Relaxed structures: Ba2IrRhSb2F2

In Ba2IrRhSb2F2, every Sb atom was replaced by As, Nb, Ta or Bi. Each began in the structure of Ba2IrRhSb2F2, and the atoms and the lattice relaxed within its symmetry.

Ba2IrRhSb2F2 (P-4m2), unstable to distortion according to a learned potential, relaxed in PBEsol (GPAW):
{"group": "P-4m2", "cell": {"a": 4.359, "c": 9.35}, "sites": [["Ba", "2g", 0, 0.5, 0.3418], ["F", "1c", 0.5, 0.5, 0.5], ["F", "1d", 0, 0, 0.5], ["Ir", "1a", 0, 0, 0], ["Rh", "1b", 0.5, 0.5, 0], ["Sb", "2g", 0, 0.5, 0.8483]]}

Ba2IrRhAs2F2 (P-4m2), relaxed in PBEsol (GPAW):
{"group": "P-4m2", "cell": {"a": 4.115, "c": 9.449}, "sites": [["As", "2g", 0, 0.5, 0.8562], ["Ba", "2g", 0, 0.5, 0.331], ["F", "1c", 0.5, 0.5, 0.5], ["F", "1d", 0, 0, 0.5], ["Ir", "1a", 0, 0, 0], ["Rh", "1b", 0.5, 0.5, 0]]}

Ba2IrRhNb2F2 (P-4m2), unstable to distortion according to a learned potential, relaxed in PBEsol (GPAW):
{"group": "P-4m2", "cell": {"a": 4.829, "c": 8.373}, "sites": [["Ba", "2g", 0, 0.5, 0.3541], ["F", "1c", 0.5, 0.5, 0.5], ["F", "1d", 0, 0, 0.5], ["Ir", "1a", 0, 0, 0], ["Nb", "2g", 0, 0.5, 0.9379], ["Rh", "1b", 0.5, 0.5, 0]]}

Ba2IrRhTa2F2 (P-4m2), unstable to distortion according to a learned potential, relaxed in PBEsol (GPAW):
{"group": "P-4m2", "cell": {"a": 4.839, "c": 8.4}, "sites": [["Ba", "2g", 0, 0.5, 0.3545], ["F", "1c", 0.5, 0.5, 0.5], ["F", "1d", 0, 0, 0.5], ["Ir", "1a", 0, 0, 0], ["Rh", "1b", 0.5, 0.5, 0], ["Ta", "2g", 0, 0.5, 0.9354]]}

Ba2IrRhBi2F2 (P-4m2), relaxed in PBEsol (GPAW):
{"group": "P-4m2", "cell": {"a": 4.506, "c": 9.043}, "sites": [["Ba", "2g", 0, 0.5, 0.3442], ["Bi", "2g", 0, 0.5, 0.8395], ["F", "1c", 0.5, 0.5, 0.5], ["F", "1d", 0, 0, 0.5], ["Ir", "1a", 0, 0, 0], ["Rh", "1b", 0.5, 0.5, 0]]}

Ba2IrRhNb2F2 (P-4m2), held on the lattice of Ba2IrRhSb2F2, relaxed in r2SCAN (VASP):
{"group": "P-4m2", "cell": {"a": 4.404, "c": 9.409}, "sites": [["Ba", "2g", 0, 0.5, 0.346], ["F", "1c", 0.5, 0.5, 0.5], ["F", "1d", 0, 0, 0.5], ["Ir", "1a", 0, 0, 0], ["Nb", "2g", 0, 0.5, 0.8748], ["Rh", "1b", 0.5, 0.5, 0]]}

Ba2IrRhNb2F2 (P-4m2), held on the lattice of Ba2IrRhSb2F2, relaxed in PBEsol (GPAW):
{"group": "P-4m2", "cell": {"a": 4.364, "c": 9.332}, "sites": [["Ba", "2g", 0, 0.5, 0.3431], ["F", "1c", 0.5, 0.5, 0.5], ["F", "1d", 0, 0, 0.5], ["Ir", "1a", 0, 0, 0], ["Nb", "2g", 0, 0.5, 0.8716], ["Rh", "1b", 0.5, 0.5, 0]]}
